Relaxed structures: Y2Rh4AlGa3

In Y2Rh4AlGa3, every Rh atom was replaced by Co or Pd. Each began in the structure of Y2Rh4AlGa3, and the atoms and the lattice relaxed within its symmetry.

Y2Rh4AlGa3 (Amm2), relaxed in vdW-DF3-opt2 (Quantum ESPRESSO):
{"group": "Amm2", "cell": {"a": 5.947, "b": 5.958, "c": 9.911}, "sites": [["Al", "2a", 0, 0, 0.6361], ["Ga", "2a", 0, 0, 0.3816], ["Ga", "2b", 0.5, 0, 0.1188], ["Ga", "2b", 0.5, 0, 0.8698], ["Rh", "8f", 0.2498, 0.2443, 0.249], ["Y", "2a", 0, 0, 0.9939], ["Y", "2b", 0.5, 0, 0.5038]]}

Y2Rh4AlGa3 (Amm2), relaxed in r2SCAN+rVV10 (our DFT code):
{"group": "Amm2", "cell": {"a": 5.945, "b": 5.952, "c": 9.876}, "sites": [["Al", "2a", 0, 0, 0.6369], ["Ga", "2a", 0, 0, 0.3787], ["Ga", "2b", 0.5, 0, 0.1209], ["Ga", "2b", 0.5, 0, 0.8694], ["Rh", "8f", 0.2501, 0.2453, 0.249], ["Y", "2a", 0, 0, 0.9945], ["Y", "2b", 0.5, 0, 0.5034]]}

Y2Rh4AlGa3 (Amm2), relaxed in HSEsol (our DFT code):
{"group": "Amm2", "cell": {"a": 5.943, "b": 5.945, "c": 9.746}, "sites": [["Al", "2a", 0, 0, 0.638], ["Ga", "2a", 0, 0, 0.3748], ["Ga", "2b", 0.5, 0, 0.1244], ["Ga", "2b", 0.5, 0, 0.8683], ["Rh", "8f", 0.2499, 0.2471, 0.249], ["Y", "2a", 0, 0, 0.996], ["Y", "2b", 0.5, 0, 0.5026]]}

Y2Rh4AlGa3 (Amm2), relaxed in HSE06 (our DFT code):
{"group": "Amm2", "cell": {"a": 5.997, "b": 5.999, "c": 9.823}, "sites": [["Al", "2a", 0, 0, 0.6385], ["Ga", "2a", 0, 0, 0.3744], ["Ga", "2b", 0.5, 0, 0.1251], ["Ga", "2b", 0.5, 0, 0.8677], ["Rh", "8f", 0.2495, 0.2475, 0.2487], ["Y", "2a", 0, 0, 0.9965], ["Y", "2b", 0.5, 0, 0.5029]]}

Y2Co4AlGa3 (Amm2), relaxed in PBEsol (our DFT code):
{"group": "Amm2", "cell": {"a": 5.637, "b": 5.658, "c": 9.786}, "sites": [["Al", "2a", 0, 0, 0.6492], ["Co", "8f", 0.2515, 0.227, 0.2497], ["Ga", "2a", 0, 0, 0.3851], ["Ga", "2b", 0.5, 0, 0.1137], ["Ga", "2b", 0.5, 0, 0.8548], ["Y", "2a", 0, 0, 0.9905], ["Y", "2b", 0.5, 0, 0.5079]]}

Y2Co4AlGa3 (Amm2), relaxed in r2SCAN+rVV10 (our DFT code):
{"group": "Amm2", "cell": {"a": 5.695, "b": 5.698, "c": 9.712}, "sites": [["Al", "2a", 0, 0, 0.6454], ["Co", "8f", 0.2514, 0.2366, 0.2496], ["Ga", "2a", 0, 0, 0.3768], ["Ga", "2b", 0.5, 0, 0.1219], ["Ga", "2b", 0.5, 0, 0.8589], ["Y", "2a", 0, 0, 0.9932], ["Y", "2b", 0.5, 0, 0.5055]]}

Y2Co4AlGa3 (Amm2), relaxed in HSEsol (our DFT code):
{"group": "Amm2", "cell": {"a": 5.752, "b": 5.754, "c": 9.357}, "sites": [["Al", "2a", 0, 0, 0.644], ["Co", "8f", 0.2501, 0.2479, 0.2494], ["Ga", "2a", 0, 0, 0.3639], ["Ga", "2b", 0.5, 0, 0.1347], ["Ga", "2b", 0.5, 0, 0.8602], ["Y", "2a", 0, 0, 0.9976], ["Y", "2b", 0.5, 0, 0.502]]}

Y2Co4AlGa3 (Amm2), relaxed in HSE06 (our DFT code):
{"group": "Amm2", "cell": {"a": 5.813, "b": 5.815, "c": 9.433}, "sites": [["Al", "2a", 0, 0, 0.6439], ["Co", "8f", 0.2496, 0.2487, 0.2492], ["Ga", "2a", 0, 0, 0.3633], ["Ga", "2b", 0.5, 0, 0.1357], ["Ga", "2b", 0.5, 0, 0.8599], ["Y", "2a", 0, 0, 0.9979], ["Y", "2b", 0.5, 0, 0.5023]]}

Y2Pd4AlGa3 (Amm2), relaxed in PBEsol (our DFT code):
{"group": "Amm2", "cell": {"a": 5.877, "b": 5.829, "c": 10.423}, "sites": [["Al", "2a", 0, 0, 0.6281], ["Ga", "2a", 0, 0, 0.3872], ["Ga", "2b", 0.5, 0, 0.1136], ["Ga", "2b", 0.5, 0, 0.8771], ["Pd", "8f", 0.2498, 0.245, 0.2492], ["Y", "2a", 0, 0, 0.9939], ["Y", "2b", 0.5, 0, 0.5032]]}

Y2Pd4AlGa3 (Amm2), relaxed in vdW-DF3-opt2 (Quantum ESPRESSO):
{"group": "Amm2", "cell": {"a": 5.933, "b": 5.887, "c": 10.398}, "sites": [["Al", "2a", 0, 0, 0.6289], ["Ga", "2a", 0, 0, 0.3883], ["Ga", "2b", 0.5, 0, 0.1133], ["Ga", "2b", 0.5, 0, 0.8762], ["Pd", "8f", 0.2493, 0.2446, 0.2489], ["Y", "2a", 0, 0, 0.9939], ["Y", "2b", 0.5, 0, 0.5036]]}

Y2Pd4AlGa3 (Amm2), relaxed in r2SCAN+rVV10 (our DFT code):
{"group": "Amm2", "cell": {"a": 5.928, "b": 5.893, "c": 10.342}, "sites": [["Al", "2a", 0, 0, 0.6303], ["Ga", "2a", 0, 0, 0.3866], ["Ga", "2b", 0.5, 0, 0.1143], ["Ga", "2b", 0.5, 0, 0.875], ["Pd", "8f", 0.2497, 0.2445, 0.249], ["Y", "2a", 0, 0, 0.9939], ["Y", "2b", 0.5, 0, 0.5037]]}

Y2Pd4AlGa3 (Amm2), relaxed in HSEsol (our DFT code):
{"group": "Amm2", "cell": {"a": 5.931, "b": 5.844, "c": 10.305}, "sites": [["Al", "2a", 0, 0, 0.369], ["Ga", "2a", 0, 0, 0.6145], ["Ga", "2b", 0.5, 0, 0.1257], ["Ga", "2b", 0.5, 0, 0.8846], ["Pd", "8f", 0.2494, 0.245, 0.751], ["Y", "2a", 0, 0, 0.006], ["Y", "2b", 0.5, 0, 0.4962]]}

Y2Pd4AlGa3 (Amm2), relaxed in HSE06 (our DFT code):
{"group": "Amm2", "cell": {"a": 6.0, "b": 5.957, "c": 10.31}, "sites": [["Al", "2a", 0, 0, 0.6328], ["Ga", "2a", 0, 0, 0.385], ["Ga", "2b", 0.5, 0, 0.1162], ["Ga", "2b", 0.5, 0, 0.8724], ["Pd", "8f", 0.2491, 0.2448, 0.2488], ["Y", "2a", 0, 0, 0.9945], ["Y", "2b", 0.5, 0, 0.5039]]}

Y2Co4AlGa3 (Amm2), held on the lattice of Y2Rh4AlGa3, relaxed in r2SCAN (our DFT code):
{"group": "Amm2", "cell": {"a": 5.968, "b": 5.974, "c": 9.907}, "sites": [["Al", "2a", 0, 0, 0.6449], ["Co", "8f", 0.2511, 0.246, 0.2497], ["Ga", "2a", 0, 0, 0.3638], ["Ga", "2b", 0.5, 0, 0.135], ["Ga", "2b", 0.5, 0, 0.8583], ["Y", "2a", 0, 0, 0.9961], ["Y", "2b", 0.5, 0, 0.5031]]}

Y2Co4AlGa3 (Amm2), held on the lattice of Y2Rh4AlGa3, relaxed in PBEsol (our DFT code):
{"group": "Amm2", "cell": {"a": 5.911, "b": 5.921, "c": 9.9}, "sites": [["Al", "2a", 0, 0, 0.6465], ["Co", "8f", 0.252, 0.2404, 0.25], ["Ga", "2a", 0, 0, 0.3695], ["Ga", "2b", 0.5, 0, 0.1288], ["Ga", "2b", 0.5, 0, 0.8573], ["Y", "2a", 0, 0, 0.9947], ["Y", "2b", 0.5, 0, 0.5033]]}

Y2Co4AlGa3 (Amm2), held on the lattice of Y2Rh4AlGa3, relaxed in r2SCAN+rVV10 (our DFT code):
{"group": "Amm2", "cell": {"a": 5.945, "b": 5.952, "c": 9.877}, "sites": [["Al", "2a", 0, 0, 0.6447], ["Co", "8f", 0.2514, 0.2454, 0.2498], ["Ga", "2a", 0, 0, 0.3647], ["Ga", "2b", 0.5, 0, 0.134], ["Ga", "2b", 0.5, 0, 0.8587], ["Y", "2a", 0, 0, 0.996], ["Y", "2b", 0.5, 0, 0.5029]]}

Y2Co4AlGa3 (Amm2), held on the lattice of Y2Rh4AlGa3, relaxed in HSEsol (our DFT code):
{"group": "Amm2", "cell": {"a": 5.943, "b": 5.945, "c": 9.746}, "sites": [["Al", "2a", 0, 0, 0.648], ["Co", "8f", 0.2503, 0.2495, 0.2494], ["Ga", "2a", 0, 0, 0.3562], ["Ga", "2b", 0.5, 0, 0.1421], ["Ga", "2b", 0.5, 0, 0.8554], ["Y", "2a", 0, 0, 0.9966], ["Y", "2b", 0.5, 0, 0.5041]]}

Y2Co4AlGa3 (Amm2), held on the lattice of Y2Rh4AlGa3, relaxed in HSE06 (our DFT code):
{"group": "Amm2", "cell": {"a": 5.997, "b": 5.998, "c": 9.824}, "sites": [["Al", "2a", 0, 0, 0.6479], ["Co", "8f", 0.2497, 0.2498, 0.7491], ["Ga", "2a", 0, 0, 0.356], ["Ga", "2b", 0.5, 0, 0.1428], ["Ga", "2b", 0.5, 0, 0.8551], ["Y", "2a", 0, 0, 0.9967], ["Y", "2b", 0.5, 0, 0.5051]]}
